Monoclinic Al2PAs from first principles

This crystal was derived from In2PAs (C2; itself made from InP by substitution) by replacing In by Al.

Our DFT code relaxed the cell in PBE, with our DFT code's soft PAW datasets, plane waves to 420 eV, Gaussian smearing of 0.02 eV. That geometry also served for the hybrid HSE06 (VASP). A copy was also relaxed with the machine-learned potential PET-MAD-S 1.6.

Computing times, on virtual CPUs of a shared Intel Xeon (Granite Rapids) server
Method | k-points | One run
PBE (our DFT code) | 4×4×4 | 61 s on 1 CPU
MS2 (GPAW) | 4×4×4 | not given
HSE06 (VASP) | 2×2×2 | not given
PET-MAD-S 1.6 | n/a | under 1 s on 1 CPU
One run is the wall time to compute the 12-atom cell from scratch, at fixed geometry with those k-points, plus any analysis of its bands, orbitals and charges, which differs between methods.

The formation energy's elemental references include orthorhombic P.

Property | PBE | HSE06 | PET-MAD-S 1.6
Band gap (eV) | 1.44 | 2.12 | n/a
Formation energy (eV/atom) | −0.558 | n/a | −0.669
Volume per atom (Å³) | 22.14 | n/a | 21.70
Mean static permittivity | 11.0 | n/a | n/a
Bulk modulus (GPa) | 75 | n/a | 73

In PBE the gap is indirect; the valence edge is mainly As p and P p.

At 0 K, PBE finds no imaginary vibration at the zone centre.

data_Al2PAs
_symmetry_space_group_name_H-M 'C2'
_symmetry_Int_Tables_number 5
_cell_length_a 5.617
_cell_length_b 16.843
_cell_length_c 5.616
_cell_angle_alpha 90
_cell_angle_beta 90
_cell_angle_gamma 90
loop_
_atom_site_label
_atom_site_fract_x
_atom_site_fract_y
_atom_site_fract_z
P1 0 0.0006 0
P2 0 0.5015 0.5
P3 0 0.6645 0
As1 0 0.3348 0
As2 0 0.8338 0.5
As3 0 0.1648 0.5
Al1 0.2552 0.248 0.2439
Al2 0.2453 0.5813 0.2445
Al3 0.25 0.4207 0.7473